Relaxed structures from a DFT study of Se on O's site in ZrO2 (P21/c)

They can include metastable forms and reference structures, such as a clean host or a free molecule. Learned potentials proposed many of the starting structures, and made any amorphous part.

A periodic cell (O47SeZr24), relaxed in r2SCAN:
72
Lattice="6.0144 -5.2253 -5.2696 6.0144 5.2253 -5.2696 3.4302 0 10.5104" pbc="T T T"
O 8.509 0.852 -7.066
Zr 10.259 -0.237 -6.813
Zr 7.379 2.451 -6.455
Zr 7.329 -2.806 -6.376
O 9.09 -1.789 -6.125
O 6.254 -1.184 -5.289
O 10.908 1.192 -5.293
O 11.426 -1.301 -5.164
O 6.26 4.002 -5.176
O 8.085 -3.475 -4.454
O 8.144 1.898 -4.531
Zr 9.821 -2.394 -4.194
Zr 7.005 0.408 -3.951
Zr 12.015 0.126 -3.656
O 8.755 -0.756 -3.578
O 5.373 1.362 -2.83
O 5.273 -4.022 -2.749
O 10.502 1.366 -2.734
Se 6.173 -1.447 -2.552
O 10.952 -1.36 -2.511
O 5.832 3.86 -2.536
O 7.75 0.978 -1.936
O 7.679 -4.443 -1.791
O 2.496 0.902 -1.845
O 12.784 0.801 -1.75
Zr 14.554 -0.222 -1.556
Zr 4.181 -0.165 -1.509
Zr 9.348 -0.232 -1.55
Zr 6.495 2.387 -1.151
Zr 6.57 -3.111 -0.849
O 8.273 -1.807 -0.761
O 3.091 -1.701 -0.84
O 8.223 3.492 -0.828
O 10.026 1.234 -0.146
O 4.919 1.27 -0.149
O 10.587 -1.286 0.1
O 5.401 -1.28 0.182
O 7.255 1.704 0.758
O 12.313 1.752 0.806
O 7.287 -3.558 1
Zr 9.026 -2.388 1.126
Zr 3.867 -2.344 1.125
Zr 8.96 2.821 1.064
Zr 0.881 0.223 1.534
Zr 6.064 0.224 1.508
Zr 11.19 0.189 1.491
O 2.654 -0.85 1.81
O 7.807 -0.863 1.787
O 12.924 -0.883 1.783
O 7.759 4.299 1.832
O 9.634 -3.887 2.516
O 4.48 1.346 2.499
O 9.634 1.345 2.463
O 10.133 -1.345 2.69
O 10.119 3.897 2.693
O 4.981 -1.338 2.758
O 6.804 0.871 3.431
Zr 3.43 -0.242 3.731
Zr 8.544 -0.193 3.676
Zr 5.58 -2.859 4.131
Zr 5.623 2.387 4.154
O 7.339 -1.768 4.358
O 7.362 3.469 4.417
O 9.227 1.359 5.042
O 9.187 -3.935 5.122
O 4.057 1.248 5.148
O 4.536 -1.293 5.358
O 6.387 1.736 6.054
Zr 8.027 -2.452 6.216
Zr 8.105 2.852 6.329
Zr 5.205 0.211 6.761
O 6.924 -0.869 7.03

A periodic cell (O47SeZr24, charge +2), relaxed in r2SCAN:
72
Lattice="6.0144 -5.2253 -5.2696 6.0144 5.2253 -5.2696 3.4302 0 10.5104" pbc="T T T"
O 8.513 0.909 -7.081
Zr 10.249 -0.177 -6.793
Zr 7.366 -2.811 -6.402
Zr 7.358 2.462 -6.428
O 9.063 -1.687 -6.063
O 6.211 -1.091 -5.342
O 11.428 -1.307 -5.154
O 10.904 1.193 -5.232
O 6.248 4.043 -5.152
O 8.275 -3.679 -4.628
O 8.129 1.775 -4.505
Zr 9.895 -2.492 -4.251
Zr 9.831 2.874 -4.16
Zr 6.835 0.448 -3.907
Zr 6.919 -4.959 -3.695
Zr 12.013 0.124 -3.632
O 8.35 -1.082 -3.425
Se 6.805 -2.059 -2.996
O 5.334 1.353 -2.793
O 10.411 1.327 -2.714
O 5.249 -3.749 -2.632
O 10.81 -1.341 -2.558
O 5.803 3.916 -2.526
O 2.572 0.917 -1.88
O 7.626 0.853 -1.9
O 7.618 -4.504 -1.687
O 12.76 0.804 -1.749
Zr 14.56 -0.205 -1.553
Zr 4.188 -0.162 -1.519
Zr 9.337 -0.203 -1.459
Zr 11.561 2.374 -1.168
Zr 6.523 2.426 -1.136
O 3.061 -1.678 -0.805
O 8.278 3.428 -0.845
Zr 6.554 -3.018 -0.723
O 8.242 -1.754 -0.679
O 10.011 1.247 -0.112
O 4.948 1.27 -0.149
O 5.417 -1.294 0.04
O 10.592 -1.26 0.09
O 7.246 1.734 0.779
O 12.32 1.78 0.766
O 7.313 -3.565 1.042
Zr 9.065 -2.386 1.148
Zr 8.967 2.839 1.082
Zr 6.09 0.21 1.498
Zr 11.199 0.227 1.506
O 2.596 -0.884 1.834
O 7.818 -0.851 1.78
O 12.946 -0.804 1.796
O 7.753 4.298 1.852
O 9.701 -3.901 2.517
O 4.48 1.321 2.49
O 9.629 1.366 2.485
O 4.964 -1.357 2.683
O 10.157 -1.338 2.679
O 10.149 3.913 2.697
O 6.786 0.889 3.416
Zr 8.537 -0.15 3.642
Zr 3.407 -0.224 3.731
Zr 5.614 2.406 4.14
O 7.307 -1.751 4.307
O 7.34 3.508 4.427
O 9.225 -3.895 5.124
O 4.064 1.268 5.146
O 9.174 1.42 5.069
O 4.563 -1.269 5.348
O 6.38 1.758 6.046
Zr 8.005 -2.418 6.109
Zr 8.078 2.91 6.329
Zr 5.238 0.217 6.74
O 7.114 -0.843 7.076

A periodic cell (O47SeZr24, charge +4), relaxed in r2SCAN:
72
Lattice="6.0144 -5.2253 -5.2696 6.0144 5.2253 -5.2696 3.4302 0 10.5104" pbc="T T T"
Zr 10.344 -0.19 -6.87
O 8.44 0.79 -6.888
O 8.934 -1.558 -5.955
O 10.885 1.209 -5.34
O 6.193 -1.386 -5.187
O 11.35 -1.291 -5.184
O 6.25 3.965 -5.173
Zr 7.745 -0.045 -5.003
O 8.083 -3.483 -4.471
O 8.076 1.825 -4.394
Zr 9.845 -2.489 -4.111
Zr 9.813 2.815 -4.144
Zr 12.029 0.174 -3.701
O 8.668 -0.892 -3.402
O 5.371 -3.678 -2.691
Se 6.451 -0.019 -2.742
O 10.429 1.302 -2.726
O 5.298 1.352 -2.601
O 10.981 -1.387 -2.516
O 5.823 3.887 -2.541
O 7.63 -4.442 -1.77
O 12.761 0.837 -1.804
O 2.463 0.883 -1.814
Zr 14.492 -0.219 -1.581
O 7.555 0.749 -1.616
Zr 9.476 -0.273 -1.486
Zr 4.059 -0.195 -1.363
Zr 11.546 2.375 -1.145
Zr 6.537 -2.92 -0.956
Zr 6.473 2.526 -0.985
O 8.263 3.405 -0.869
O 3.023 -1.782 -0.806
O 8.221 -1.797 -0.847
O 10.005 1.218 -0.119
O 4.863 1.275 -0.052
O 5.383 -1.301 0.045
O 10.557 -1.301 0.114
O 12.29 1.724 0.839
O 7.227 -3.52 0.854
O 7.179 1.806 0.869
Zr 8.979 -2.419 1.11
Zr 8.968 2.815 1.098
Zr 0.935 0.223 1.544
Zr 6.047 0.192 1.506
Zr 11.146 0.163 1.531
O 7.797 -0.857 1.747
O 12.95 -0.865 1.812
O 2.668 -0.808 1.77
O 7.757 4.347 1.787
O 9.623 -3.908 2.488
O 9.643 1.359 2.478
O 4.456 1.312 2.556
O 4.955 -1.372 2.713
O 10.094 -1.358 2.747
O 10.107 3.926 2.68
O 6.763 0.831 3.428
Zr 3.406 -0.223 3.733
Zr 8.448 -0.223 3.69
Zr 10.666 -2.908 4.12
Zr 10.684 2.538 4.096
Zr 5.632 2.356 4.165
O 7.282 -1.779 4.392
O 7.376 3.437 4.435
O 9.287 1.214 5.037
O 9.154 -4 5.132
O 4.07 1.247 5.175
O 4.555 -1.285 5.363
O 6.44 1.684 6.068
Zr 7.971 -2.491 6.23
Zr 8.131 2.822 6.297
Zr 5.214 0.201 6.749
O 7.16 -0.871 7.179

A periodic cell (O47SeZr24, charge +1, atomic moments summing to 0.8 μB), relaxed in r2SCAN:
72
Lattice="6.0144 -5.2253 -5.2696 6.0144 5.2253 -5.2696 3.4302 0 10.5104" pbc="T T T"
O 8.504 0.854 -7.055
Zr 10.241 -0.231 -6.804
Zr 7.376 2.467 -6.457
Zr 7.33 -2.813 -6.373
O 9.095 -1.781 -6.135
O 6.231 -1.198 -5.251
O 10.911 1.185 -5.285
O 11.434 -1.309 -5.173
O 6.27 4.003 -5.184
O 8.127 1.932 -4.499
O 8.077 -3.45 -4.444
Zr 9.832 -2.402 -4.193
Zr 7.028 0.404 -3.983
O 8.787 -0.737 -3.6
Zr 12.011 0.112 -3.648
O 5.386 1.361 -2.832
O 5.313 -3.882 -2.735
O 10.477 1.356 -2.727
Se 6.272 -1.45 -2.513
O 10.96 -1.373 -2.507
O 5.821 3.896 -2.543
O 7.655 0.836 -1.898
O 7.671 -4.486 -1.776
O 2.494 0.885 -1.825
O 12.771 0.787 -1.747
Zr 14.551 -0.223 -1.56
Zr 4.18 -0.157 -1.503
Zr 9.372 -0.248 -1.541
Zr 6.485 2.399 -1.154
Zr 11.581 2.36 -1.154
O 3.114 -1.722 -0.858
O 8.255 3.429 -0.885
Zr 6.595 -3.146 -0.813
O 8.278 -1.827 -0.758
O 10.024 1.221 -0.147
O 4.908 1.279 -0.146
O 10.583 -1.29 0.103
O 5.418 -1.27 0.158
O 7.244 1.72 0.755
O 12.308 1.76 0.795
O 7.293 -3.565 1.029
Zr 9.031 -2.39 1.139
Zr 3.878 -2.34 1.109
Zr 8.96 2.815 1.056
Zr 0.899 0.224 1.523
Zr 6.072 0.225 1.503
Zr 11.186 0.189 1.495
O 7.82 -0.854 1.78
O 2.675 -0.818 1.773
O 12.951 -0.84 1.774
O 7.766 4.299 1.818
O 9.65 -3.887 2.517
O 4.484 1.34 2.504
O 9.635 1.352 2.459
O 4.987 -1.348 2.737
O 10.141 -1.339 2.708
O 10.129 3.902 2.684
O 6.806 0.864 3.433
Zr 3.444 -0.244 3.72
Zr 8.543 -0.186 3.675
Zr 5.63 2.379 4.162
O 7.337 -1.779 4.336
O 7.37 3.463 4.417
O 9.234 1.356 5.037
O 9.185 -3.939 5.123
O 4.063 1.238 5.154
O 4.545 -1.295 5.349
O 6.387 1.745 6.073
Zr 7.994 -2.444 6.186
Zr 8.111 2.856 6.325
Zr 5.207 0.208 6.761
O 6.975 -0.858 7.034

A periodic cell (O47SeZr24, charge +3, atomic moments summing to 0.8 μB), relaxed in r2SCAN:
72
Lattice="6.0144 -5.2253 -5.2696 6.0144 5.2253 -5.2696 3.4302 0 10.5104" pbc="T T T"
O 8.515 0.839 -7.099
Zr 10.224 -0.228 -6.799
Zr 7.328 -2.768 -6.411
O 9.086 -1.742 -6.079
O 10.945 1.221 -5.365
O 11.432 -1.281 -5.157
O 6.303 3.967 -5.175
O 6.279 -1.314 -5.1
O 8.248 -3.657 -4.59
O 8.152 1.755 -4.48
Zr 9.929 2.68 -4.153
Zr 9.911 -2.326 -4.129
Zr 7.018 0.307 -3.831
Zr 12.122 0.139 -3.723
O 8.604 -0.948 -3.432
O 5.54 1.548 -2.876
O 5.414 -3.747 -2.735
O 10.512 1.263 -2.747
O 10.995 -1.355 -2.523
O 5.843 3.978 -2.507
Se 4.878 -0.685 -2.314
O 7.723 -4.371 -1.858
O 2.43 0.847 -1.845
O 7.65 0.799 -1.832
O 12.852 0.817 -1.827
Zr 9.389 -0.244 -1.521
Zr 6.531 2.4 -1.14
Zr 6.545 -2.926 -1.006
O 8.286 3.452 -0.939
O 3.065 -1.849 -0.838
O 8.174 -1.754 -0.818
Zr 3.399 0.072 -0.301
O 10.068 1.239 -0.152
O 4.953 1.342 -0.053
O 10.541 -1.303 0.085
O 5.383 -1.277 0.161
O 7.265 -3.539 0.802
O 7.29 1.739 0.771
O 12.346 1.75 0.778
Zr 9.026 2.803 1.039
Zr 8.993 -2.402 1.089
Zr 6.16 0.218 1.523
Zr 11.19 0.187 1.491
O 2.744 -0.788 1.586
Zr 0.823 0.191 1.602
O 7.844 -0.87 1.78
O 12.986 -0.818 1.753
O 7.845 4.329 1.76
O 9.633 -3.877 2.476
O 4.513 1.334 2.504
O 9.63 1.331 2.462
O 4.956 -1.401 2.718
O 10.143 -1.336 2.719
O 10.179 3.874 2.674
O 6.81 0.814 3.46
Zr 3.463 -0.219 3.706
Zr 8.553 -0.222 3.724
Zr 8.576 4.967 3.67
Zr 5.615 -2.869 4.095
Zr 5.65 2.379 4.146
Zr 10.764 2.377 4.079
O 7.411 -1.848 4.308
O 7.402 3.437 4.367
O 9.254 -3.994 5.127
O 4.057 1.241 5.136
O 9.239 1.254 5.074
O 4.603 -1.269 5.336
Zr 8.089 -2.584 6.149
O 6.377 1.759 6.081
Zr 8.11 2.861 6.301
Zr 5.17 0.238 6.737
O 7.131 -0.816 6.851

A periodic cell (O47SeZr24, charge +6), relaxed in r2SCAN:
72
Lattice="6.0144 -5.2253 -5.2696 6.0144 5.2253 -5.2696 3.4302 0 10.5104" pbc="T T T"
O 8.461 0.86 -7.071
Zr 10.145 -0.243 -6.83
Zr 7.269 -2.722 -6.368
O 9.09 -1.789 -6.045
O 11.514 -1.233 -5.228
O 10.738 1.178 -5.23
O 6.202 3.939 -5.187
O 6.251 -1.274 -5.002
O 8.032 1.796 -4.44
Zr 10.159 -2.403 -4.298
O 8.097 -3.327 -4.227
Zr 9.709 2.898 -4.118
Zr 6.826 0.4 -3.844
Zr 12.069 0.171 -3.634
O 8.619 -1.008 -3.458
Se 7.679 -2.369 -2.776
O 5.325 1.322 -2.749
O 10.434 1.372 -2.706
O 5.288 -3.782 -2.648
O 10.953 -1.303 -2.552
O 5.789 3.912 -2.561
O 7.708 -4.058 -1.933
O 7.63 0.777 -1.879
O 12.812 0.895 -1.807
O 2.397 0.882 -1.682
Zr 14.54 -0.22 -1.555
Zr 4.053 -0.098 -1.463
Zr 9.466 -0.073 -1.489
Zr 6.573 2.409 -1.167
O 8.215 -1.828 -1.099
O 8.246 3.556 -0.896
Zr 6.154 -2.978 -0.758
O 3.039 -1.736 -0.778
O 4.951 1.287 -0.135
O 10.028 1.318 -0.117
O 5.382 -1.267 -0.004
O 10.442 -1.257 0.091
O 7.226 -3.542 0.799
O 7.235 1.786 0.754
O 12.298 1.753 0.774
Zr 9.002 -2.448 1.121
Zr 8.969 2.866 1.08
Zr 0.748 0.08 1.515
Zr 6.12 0.226 1.493
Zr 11.132 0.222 1.516
O 7.8 -0.885 1.693
O 12.882 -0.862 1.794
O 2.563 -0.761 1.802
O 7.782 4.353 1.835
O 9.64 -3.861 2.499
O 4.491 1.392 2.487
O 9.582 1.367 2.486
O 4.928 -1.302 2.675
O 10.141 3.91 2.696
O 10.072 -1.328 2.76
O 6.779 0.871 3.395
Zr 3.459 -0.175 3.712
Zr 8.487 -0.166 3.698
Zr 5.587 -2.785 4.111
Zr 5.61 2.41 4.146
Zr 10.74 2.427 4.08
O 7.364 -1.754 4.387
O 7.303 3.505 4.441
O 4.02 1.278 5.147
O 9.153 1.299 5.095
O 9.252 -3.955 5.176
O 4.573 -1.227 5.339
O 6.34 1.711 6.073
Zr 7.967 -2.498 6.241
Zr 8.017 2.829 6.325
Zr 5.176 0.206 6.774
O 7.169 -0.862 7.173

A periodic cell (O47SeZr24, charge +5, atomic moments summing to 0.8 μB), relaxed in r2SCAN:
72
Lattice="6.0144 -5.2253 -5.2696 6.0144 5.2253 -5.2696 3.4302 0 10.5104" pbc="T T T"
Zr 10.361 -0.177 -6.89
O 8.456 0.809 -6.902
O 8.944 -1.564 -5.971
O 10.882 1.212 -5.333
O 11.339 -1.278 -5.178
O 6.242 3.962 -5.176
O 6.205 -1.377 -5.144
Zr 7.767 -0.054 -5.088
O 8.081 -3.487 -4.478
O 8.066 1.789 -4.374
Zr 9.827 -2.493 -4.112
Zr 9.819 2.804 -4.143
Zr 12.028 0.175 -3.696
O 8.618 -0.859 -3.405
O 3.783 -0.874 -3.289
O 5.377 -3.687 -2.686
Se 6.532 0.025 -2.722
O 10.42 1.296 -2.719
O 5.352 1.328 -2.585
O 10.959 -1.391 -2.525
O 5.822 3.879 -2.545
O 7.636 -4.453 -1.776
O 12.755 0.837 -1.802
O 2.444 0.891 -1.822
Zr 14.483 -0.218 -1.583
O 7.576 0.768 -1.594
Zr 9.507 -0.28 -1.471
Zr 4.003 -0.192 -1.344
Zr 11.551 2.378 -1.141
Zr 6.462 2.566 -0.955
Zr 6.547 -2.944 -0.947
O 8.21 -1.782 -0.859
O 8.265 3.407 -0.871
O 3 -1.789 -0.779
O 10.012 1.215 -0.112
O 4.849 1.29 -0.059
O 5.395 -1.29 -0.007
O 10.559 -1.309 0.121
O 12.284 1.733 0.847
O 7.239 -3.534 0.853
O 7.188 1.788 0.853
Zr 8.976 -2.415 1.113
Zr 8.97 2.815 1.097
Zr 0.939 0.214 1.54
Zr 6.045 0.19 1.495
Zr 11.142 0.171 1.531
O 7.792 -0.864 1.749
O 12.946 -0.865 1.809
O 2.674 -0.817 1.762
O 7.741 4.326 1.796
O 9.614 -3.904 2.483
O 4.453 1.311 2.547
O 9.639 1.363 2.483
O 4.966 -1.38 2.692
O 10.108 3.933 2.675
O 10.091 -1.346 2.769
O 6.759 0.837 3.412
Zr 3.412 -0.226 3.722
Zr 8.431 -0.222 3.691
Zr 10.645 -2.909 4.121
Zr 10.662 2.546 4.094
Zr 5.628 2.349 4.16
O 7.288 -1.775 4.407
O 7.37 3.436 4.441
O 9.302 1.197 5.041
O 9.149 -3.999 5.133
O 4.07 1.247 5.172
O 4.556 -1.284 5.357
O 6.452 1.661 6.06
Zr 7.971 -2.501 6.24
Zr 8.114 2.831 6.295
Zr 5.198 0.205 6.738

A periodic cell (O47SeZr24), relaxed in r2SCAN:
72
Lattice="6.0144 -5.2253 -5.2696 6.0144 5.2253 -5.2696 3.4302 0 10.5104" pbc="T T T"
O 8.538 0.858 -7.081
Zr 10.297 -0.202 -6.821
Zr 7.319 -2.8 -6.365
Zr 7.37 2.395 -6.394
O 9.058 -1.73 -6.104
O 10.804 1.344 -5.378
O 6.253 -1.263 -5.157
O 11.35 -1.272 -5.177
O 6.275 3.961 -5.195
O 8.068 -3.474 -4.404
O 8.045 1.8 -4.41
Zr 9.824 -2.383 -4.188
Zr 9.802 2.819 -4.146
Zr 6.908 0.218 -3.75
Zr 12.104 0.242 -3.819
O 8.642 -0.858 -3.474
O 5.343 -3.824 -2.79
O 5.334 1.336 -2.767
O 10.465 1.305 -2.751
O 10.978 -1.36 -2.561
O 5.778 3.798 -2.614
O 5.776 -1.28 -2.545
O 12.794 0.743 -1.815
O 7.608 0.776 -1.778
O 2.474 0.891 -1.808
Zr 9.411 -0.233 -1.555
Zr 14.575 -0.233 -1.592
Zr 4.2 -0.135 -1.546
Se 7.366 -4.81 -1.151
Zr 6.549 2.414 -1.149
Zr 6.318 -2.58 -1.041
O 8.498 3.186 -0.968
O 8.198 -1.803 -0.862
O 3.075 -1.734 -0.841
O 10.113 1.205 -0.116
O 4.93 1.321 -0.146
O 10.535 -1.3 0.074
O 5.324 -1.162 0.11
O 12.399 1.74 0.789
O 7.215 1.85 0.827
Zr 9.022 2.805 1.045
O 7.034 -3.176 1.1
Zr 8.913 -2.4 1.097
Zr 0.887 0.176 1.474
Zr 11.214 0.19 1.502
Zr 6.102 0.276 1.49
O 7.884 -0.71 1.711
O 7.85 4.393 1.706
O 2.693 -0.795 1.808
O 12.959 -0.849 1.754
O 9.605 -3.875 2.484
O 4.489 1.322 2.506
O 9.649 1.354 2.495
O 5.088 -1.42 2.672
O 10.109 -1.353 2.714
O 10.147 3.878 2.694
O 6.769 0.824 3.462
Zr 3.683 -0.316 3.73
Zr 8.54 -0.202 3.7
Zr 5.68 -2.92 4.11
Zr 5.628 2.423 4.147
O 7.41 -1.805 4.347
O 7.397 3.433 4.372
O 9.193 -3.972 5.103
O 4.092 1.241 5.141
O 9.204 1.263 5.109
O 4.654 -1.293 5.348
O 6.368 1.775 6.08
Zr 8.089 -2.386 6.325
Zr 8.112 2.812 6.319
Zr 5.19 0.237 6.769
O 6.925 -0.834 7.027

A periodic cell (O47SeZr24, charge +2), relaxed in r2SCAN:
72
Lattice="6.0144 -5.2253 -5.2696 6.0144 5.2253 -5.2696 3.4302 0 10.5104" pbc="T T T"
O 8.511 0.836 -7.065
Zr 10.21 -0.267 -6.788
Zr 7.308 -2.844 -6.356
Zr 7.342 2.366 -6.389
O 9.068 -1.81 -6.073
O 10.763 1.258 -5.319
O 11.435 -1.256 -5.195
O 6.214 3.914 -5.197
O 6.28 -1.325 -5.109
O 8.152 -3.663 -4.425
O 7.994 1.835 -4.397
Zr 9.907 -2.39 -4.203
Zr 9.714 2.849 -4.094
Zr 12.056 0.208 -3.759
Zr 6.919 0.198 -3.74
O 8.749 -0.706 -3.58
O 5.378 -3.942 -2.671
O 5.335 1.347 -2.745
O 10.491 1.35 -2.728
O 10.989 -1.356 -2.536
O 5.736 -1.308 -2.492
O 5.833 3.88 -2.539
Se 8.24 -3.114 -2.299
O 12.852 0.905 -1.895
O 7.675 0.837 -1.806
O 2.473 0.877 -1.817
Zr 9.448 -0.164 -1.577
Zr 14.527 -0.25 -1.585
Zr 4.188 -0.153 -1.52
Zr 6.515 2.392 -1.134
Zr 6.124 -2.73 -0.988
O 8.154 -1.809 -0.826
O 3.053 -1.742 -0.784
O 8.208 3.586 -0.808
O 4.95 1.302 -0.147
O 10.088 1.26 -0.138
O 10.48 -1.3 0.085
O 5.305 -1.233 0.167
O 7.231 -3.607 0.631
O 7.299 1.715 0.755
O 12.418 1.685 0.806
Zr 8.978 -2.459 1.112
Zr 8.987 2.827 1.094
Zr 0.751 0.078 1.435
Zr 6.144 0.227 1.5
Zr 11.195 0.18 1.501
O 7.789 -0.978 1.809
O 12.933 -0.913 1.812
O 7.757 4.302 1.818
O 2.549 -0.822 1.943
O 9.605 -3.91 2.501
O 4.671 1.298 2.459
O 9.64 1.311 2.482
O 10.134 -1.388 2.738
O 10.105 3.86 2.725
O 4.971 -1.372 2.756
O 6.89 0.863 3.428
Zr 8.568 -0.248 3.732
Zr 3.531 -0.282 3.756
Zr 5.659 2.37 4.127
Zr 5.663 -2.857 4.168
O 7.328 3.488 4.446
O 7.375 -1.746 4.48
O 9.185 -3.99 5.147
O 4.063 1.24 5.134
O 9.204 1.227 5.126
O 4.571 -1.303 5.379
O 6.368 1.708 6.057
Zr 8.075 2.772 6.347
Zr 8.088 -2.396 6.378
Zr 5.185 0.195 6.784
O 6.888 -0.893 7.086

A periodic cell (O47SeZr24, charge +4), relaxed in r2SCAN:
72
Lattice="6.0144 -5.2253 -5.2696 6.0144 5.2253 -5.2696 3.4302 0 10.5104" pbc="T T T"
O 8.566 0.893 -7.111
Zr 10.237 -0.256 -6.809
Zr 7.322 -2.781 -6.362
Zr 7.337 2.355 -6.4
O 9.081 -1.737 -5.983
O 10.765 1.257 -5.305
O 11.496 -1.255 -5.232
O 6.209 3.912 -5.198
O 6.255 -1.288 -5.115
O 8.049 1.687 -4.442
O 8.13 -3.493 -4.291
Zr 10.095 -2.48 -4.291
Zr 9.684 2.834 -4.081
Zr 12.094 0.214 -3.78
Zr 6.78 0.249 -3.74
O 8.446 -1.139 -3.334
O 5.311 1.344 -2.759
O 5.465 -3.955 -2.657
O 10.486 1.304 -2.745
O 10.95 -1.337 -2.6
O 5.849 3.876 -2.573
O 5.72 -1.312 -2.475
Se 8.23 -2.696 -2.444
O 12.909 0.972 -1.983
O 7.745 0.911 -1.908
O 2.481 0.918 -1.775
Zr 14.55 -0.232 -1.596
Zr 4.154 -0.181 -1.508
Zr 9.495 -0.095 -1.506
Zr 6.588 2.408 -1.174
Zr 6.107 -2.729 -0.947
O 8.084 -1.633 -0.836
O 8.25 3.594 -0.807
O 2.999 -1.71 -0.721
O 5.001 1.287 -0.176
O 10.125 1.286 -0.12
O 10.478 -1.29 0.069
O 5.269 -1.256 0.187
O 7.309 -3.679 0.461
O 7.327 1.686 0.719
O 12.484 1.63 0.762
Zr 8.997 -2.465 1.073
Zr 8.997 2.834 1.103
Zr 0.77 0.07 1.413
Zr 6.186 0.197 1.489
Zr 11.216 0.187 1.514
O 7.771 -1.044 1.83
O 7.75 4.279 1.829
O 12.911 -0.947 1.854
O 2.551 -0.77 1.976
O 4.656 1.24 2.435
O 9.627 -3.896 2.464
O 9.652 1.307 2.483
O 10.14 -1.371 2.732
O 10.107 3.87 2.726
O 4.986 -1.416 2.757
O 6.899 0.886 3.388
Zr 8.564 -0.246 3.722
Zr 3.618 -0.313 3.762
Zr 5.669 2.383 4.095
Zr 5.716 -2.861 4.165
O 7.363 -1.71 4.514
O 7.292 3.553 4.457
O 9.241 -3.968 5.129
O 4.035 1.268 5.05
O 9.177 1.255 5.118
O 4.599 -1.288 5.381
O 6.351 1.701 6.016
Zr 8.043 2.795 6.325
Zr 8.091 -2.402 6.378
Zr 5.197 0.205 6.79
O 6.869 -0.917 7.128

A periodic cell (O47SeZr24, charge -2), relaxed in r2SCAN:
72
Lattice="6.0144 -5.2253 -5.2696 6.0144 5.2253 -5.2696 3.4302 0 10.5104" pbc="T T T"
O 8.543 0.882 -7.107
Zr 10.329 -0.209 -6.794
Zr 7.356 -2.851 -6.418
Zr 7.354 2.384 -6.394
O 9.083 -1.724 -6.1
O 10.727 1.265 -5.293
O 11.43 -1.311 -5.168
O 6.247 3.97 -5.177
O 6.297 -1.298 -5.146
O 8.234 -3.709 -4.761
O 8.043 1.776 -4.487
Zr 9.817 -2.446 -4.203
Zr 9.773 2.813 -4.115
Zr 6.91 0.236 -3.751
Zr 12.039 0.193 -3.774
O 8.65 -0.821 -3.519
O 5.255 -3.858 -2.758
O 5.326 1.354 -2.78
O 10.48 1.324 -2.724
O 10.993 -1.346 -2.553
O 5.828 3.858 -2.559
O 5.753 -1.277 -2.492
Se 8.325 -3.394 -2.099
O 2.543 0.939 -1.968
O 7.724 0.997 -1.941
O 12.838 0.849 -1.847
Zr 9.345 -0.27 -1.554
Zr 14.569 -0.218 -1.564
Zr 4.197 -0.172 -1.538
Zr 11.66 2.327 -1.111
Zr 6.495 2.396 -1.144
Zr 6.245 -2.757 -0.98
O 3.023 -1.701 -0.816
O 8.205 3.517 -0.771
O 7.9 -1.246 -0.493
O 4.964 1.277 -0.192
O 10.08 1.21 -0.129
O 10.515 -1.341 0.053
O 5.246 -1.234 0.166
O 7.315 1.674 0.747
O 7.165 -3.438 0.846
O 12.402 1.701 0.796
Zr 8.923 -2.376 1.047
Zr 8.981 2.817 1.094
Zr 0.883 0.247 1.548
Zr 6.178 0.167 1.467
Zr 11.217 0.187 1.506
O 12.943 -0.893 1.775
O 7.788 4.338 1.788
O 2.563 -0.927 1.925
O 7.773 -1.008 1.996
O 4.749 1.276 2.401
O 9.607 -3.885 2.477
O 9.64 1.326 2.494
O 5.018 -1.404 2.744
O 10.145 -1.345 2.692
O 10.117 3.885 2.716
O 6.917 0.873 3.436
Zr 3.498 -0.343 3.727
Zr 8.572 -0.26 3.761
Zr 5.657 2.358 4.093
O 7.365 3.484 4.396
O 7.353 -1.749 4.489
O 9.188 -3.937 5.126
O 9.209 1.259 5.124
O 4.152 1.18 5.153
O 4.565 -1.356 5.381
O 6.423 1.722 6.011
Zr 8.115 2.832 6.323
Zr 8.117 -2.385 6.368
Zr 5.2 0.215 6.736
O 6.893 -0.895 7.055

A periodic cell (O47SeZr24, charge -1, atomic moments summing to 0.7 μB), relaxed in r2SCAN:
72
Lattice="6.0144 -5.2253 -5.2696 6.0144 5.2253 -5.2696 3.4302 0 10.5104" pbc="T T T"
O 8.54 0.879 -7.115
Zr 10.272 -0.227 -6.796
Zr 7.338 -2.848 -6.423
Zr 7.352 2.385 -6.402
O 9.061 -1.722 -6.085
O 10.787 1.263 -5.331
O 11.409 -1.279 -5.166
O 6.254 3.959 -5.179
O 6.287 -1.307 -5.132
O 8.236 -3.733 -4.773
O 8.065 1.749 -4.506
Zr 9.807 -2.457 -4.188
Zr 9.765 2.809 -4.12
Zr 12.031 0.19 -3.75
Zr 6.91 0.236 -3.75
O 8.641 -0.839 -3.501
O 5.334 1.372 -2.778
O 5.322 -3.876 -2.729
O 10.483 1.319 -2.735
O 10.971 -1.357 -2.541
O 5.748 -1.264 -2.488
O 5.838 3.905 -2.538
Se 8.283 -3.436 -2.093
O 2.541 0.956 -1.977
O 12.841 0.855 -1.853
O 7.73 1.018 -1.944
Zr 14.564 -0.226 -1.57
Zr 9.339 -0.258 -1.545
Zr 4.185 -0.15 -1.533
Zr 6.5 2.417 -1.143
Zr 6.24 -2.697 -0.977
O 3.026 -1.701 -0.818
O 8.197 3.575 -0.768
O 7.891 -1.243 -0.493
O 4.97 1.298 -0.192
O 10.081 1.219 -0.135
O 10.499 -1.343 0.06
O 5.24 -1.22 0.173
O 7.325 1.684 0.734
O 7.182 -3.49 0.799
O 12.415 1.684 0.799
Zr 8.921 -2.384 1.052
Zr 8.985 2.826 1.094
Zr 0.887 0.233 1.49
Zr 6.191 0.18 1.463
Zr 11.201 0.183 1.496
O 12.931 -0.906 1.794
O 7.768 4.316 1.811
O 2.571 -0.937 1.917
O 7.762 -1.029 2.001
O 4.742 1.266 2.404
O 9.603 -3.886 2.474
O 9.643 1.327 2.487
O 5.033 -1.414 2.74
O 10.139 -1.342 2.699
O 10.115 3.888 2.713
O 6.924 0.884 3.421
Zr 3.544 -0.356 3.725
Zr 8.569 -0.261 3.765
Zr 5.664 2.359 4.096
Zr 5.655 -2.899 4.162
O 7.358 3.496 4.415
O 7.355 -1.747 4.506
O 9.19 -3.949 5.128
O 4.162 1.175 5.143
O 9.215 1.26 5.122
O 4.576 -1.36 5.382
O 6.434 1.714 6.005
Zr 8.112 2.833 6.327
Zr 8.105 -2.391 6.381
Zr 5.203 0.219 6.734
O 6.894 -0.898 7.065
